Mg2TaN3 (Cmce)

This crystal was modelled from Ca2PN3 (Cmce) by replacing Ca by Mg, then replacing P by Ta.

The geometry is from r2SCAN (VASP, 520 eV cutoff) under symmetry constraints. Single-point runs followed with the hybrid HSE06 (VASP). Values from PBEsol (VASP) and the machine-learned potential PET-OMat-S follow a separate relaxation.

Computing times, on virtual CPUs of a shared Intel Xeon server
Method | k-points | One run
r2SCAN (VASP) | 5×5×2 | not given
r2SCAN (GPAW) | 5×5×2 | 1.9 h on 8 CPUs
PBEsol (VASP) | 5×5×2 | not given
SCAN+rVV10 (VASP) | 5×5×2 | not given
DSH (VASP) | 3×3×1 | not given
HSE06 (VASP) | 3×3×1 | not given
PET-OMat-S | n/a | under 1 s on 1 CPU
One run is the wall time to compute the 24-atom cell from scratch, at fixed geometry with those k-points, plus any analysis of its bands, orbitals and charges, which differs between methods. One run of DSH (VASP) leaves out the run for its permittivity.

A machine-learned potential finds that this structure, once disturbed, distorts and gains at least 97 meV per atom.

Orthorhombic, Cmce (No. 64), with a = 5.737 Å, b = 10.689 Å, c = 9.895 Å
N 8e (1/4, 0.1457, 1/4), 8f (0, 0.4186, 0.132), 8f (0, 0.3316, 0.477)
Ta 8f (0, 0.2381, 0.149)
Mg 8f (0, 0.4671, 0.335), 8f (0, 0.1088, 0.416)

Ta has 4 N at 1.86 to 2.01 Å.

Band gap (eV): r2SCAN gives 2.01, HSE06 gives 2.54, PBEsol gives 1.47
Formation energy (eV/atom): r2SCAN gives −0.990, PBEsol gives −0.872, PET-OMat-S gives −0.831
Volume per atom (Å³): r2SCAN gives 12.64, PBEsol gives 12.53, PET-OMat-S gives 13.06
Harmonic-mean electron mass (m_e): r2SCAN gives 0.415, PBEsol gives 0.366
Harmonic-mean hole mass (m_e): PBEsol gives 0.98

In r2SCAN the gap is indirect; the valence edge is mainly N p; the conduction edge is mainly Ta d and N s. Local-orbital WC in the program SIESTA disagrees on the harmonic-mean hole mass, giving 1.25 m_e.

At 0 K, PET-OMat-S finds it unstable, with imaginary vibration at the zone centre (down to 168i cm⁻¹).